Relaxed structures: ZrBrCl

The amount of Se in a sheet of ZrBrCl was varied, by putting it in place of one Cl atom in cells of 36, 24 and 12 atoms. In each cell the atoms and the in-plane lattice relaxed.

Se substituting for Cl in a sheet of ZrBrCl, 8.33% Se, spin-polarized, relaxed in PBEsol:
36
Lattice="10.1494 6.3016 0 -10.1494 6.3016 0 0 0 16.8283" pbc="T T F"
Cl -2.526 6.784 6.532
Cl 0.853 6.803 6.539
Cl 4.222 6.803 6.539
Cl 7.601 6.784 6.532
Cl -9.313 6.784 6.595
Cl -5.911 6.784 6.595
Br -4.204 3.607 6.814
Br -0.835 3.616 6.805
Br 2.537 3.647 6.804
Br -4.24 9.917 6.805
Br -0.87 9.908 6.814
Br 2.537 9.95 6.891
Zr -0.886 1.244 8.369
Zr -2.508 5.059 8.448
Zr 0.844 5.06 8.443
Zr 4.231 5.06 8.443
Zr 7.583 5.059 8.448
Zr -4.189 7.546 8.369
Zr -0.841 7.549 8.356
Zr 2.537 7.547 8.368
Zr 5.915 7.549 8.356
Zr -7.612 7.577 8.393
Zr -5.856 5.042 8.503
Zr 0.781 11.344 8.503
Br -2.549 2.683 10.003
Br 0.826 2.698 9.976
Br 4.249 2.698 9.976
Br 0.835 8.95 10.005
Br 4.24 8.95 10.005
Br -2.526 8.985 10.003
Se -7.612 5.791 10.318
Cl -4.156 5.821 10.279
Cl -0.829 5.816 10.269
Cl 2.537 5.803 10.262
Cl 5.904 5.816 10.269
Cl 9.231 5.821 10.279

Se substituting for Cl in a sheet of ZrBrCl, 12.5% Se, spin-polarized, relaxed in PBEsol:
24
Lattice="6.7974 6.317 0 -6.7974 6.317 0 0 0 16.8283" pbc="T T F"
Cl 0.862 6.831 6.539
Cl 4.236 6.831 6.539
Cl -5.956 6.799 6.587
Cl -2.541 6.799 6.587
Br -0.831 3.613 6.822
Br 2.549 3.653 6.784
Br -0.869 9.93 6.822
Br 2.549 9.98 6.881
Zr -0.879 1.243 8.369
Zr 0.877 5.079 8.435
Zr 4.221 5.079 8.435
Zr -4.248 7.59 8.381
Zr -0.82 7.56 8.369
Zr 2.549 7.576 8.365
Zr -2.493 5.054 8.494
Zr 0.794 11.372 8.494
Br -2.544 2.658 10.007
Br 0.841 2.7 9.962
Br -2.54 9.017 9.962
Br 0.844 8.975 10.007
Se -4.248 5.801 10.308
Cl -0.784 5.821 10.266
Cl 2.549 5.826 10.259
Cl 5.882 5.821 10.266

Se substituting for Cl in a sheet of ZrBrCl, 12.5% Se, spin-polarized, relaxed in r2SCAN:
24
Lattice="6.9302 6.4227 0 -6.9302 6.4227 0 0 0 16.8283" pbc="T T F"
Cl 0.884 6.968 6.508
Cl 4.313 6.968 6.508
Cl -6.075 6.927 6.556
Cl -2.588 6.927 6.556
Br -0.846 3.678 6.83
Br 2.599 3.717 6.789
Br -0.886 10.101 6.83
Br 2.599 10.167 6.899
Zr -0.912 1.234 8.374
Zr 0.9 5.191 8.431
Zr 4.297 5.191 8.431
Zr -4.331 7.691 8.385
Zr -0.821 7.657 8.374
Zr 2.599 7.68 8.372
Zr -2.513 5.167 8.496
Zr 0.78 11.589 8.496
Br -2.589 2.698 10.005
Br 0.858 2.74 9.95
Br 0.856 9.12 10.005
Br -2.591 9.163 9.95
Se -4.331 5.882 10.296
Cl -0.788 5.893 10.304
Cl 2.599 5.905 10.291
Cl 5.985 5.893 10.304

Se substituting for Cl in a sheet of ZrBrCl, 25% Se, spin-polarized, relaxed in PBEsol:
12
Lattice="-6.8838 0 0 3.4419 -6.3613 0 0 0 16.8283" pbc="T T F"
Cl -2.585 -5.851 6.584
Cl 0.864 -5.851 6.584
Br -0.86 -2.707 6.841
Br -4.302 -2.693 6.863
Zr -0.86 -5.089 8.372
Zr 2.581 -5.106 8.367
Zr -6.026 -1.258 8.47
Zr -2.579 -1.258 8.47
Br -2.58 -3.667 9.941
Br 0.859 -3.667 9.941
Cl -0.86 -0.503 10.227
Se -4.302 -0.516 10.313

Se substituting for Cl in a sheet of ZrBrCl, 25% Se, spin-polarized, relaxed in r2SCAN (doubtful):
12
Lattice="-7.0418 0 0 3.5209 -6.4577 0 0 0 16.8283" pbc="T T F"
Cl -2.646 -5.914 6.555
Cl 0.885 -5.914 6.555
Br -0.88 -2.744 6.825
Br -4.401 -2.704 6.872
Zr -0.88 -5.186 8.39
Zr 2.641 -5.215 8.383
Zr -6.206 -1.251 8.464
Zr -2.596 -1.251 8.464
Br -2.634 -3.731 9.95
Br 0.873 -3.731 9.95
Se -4.401 -0.559 10.278
Cl -0.88 -0.545 10.282
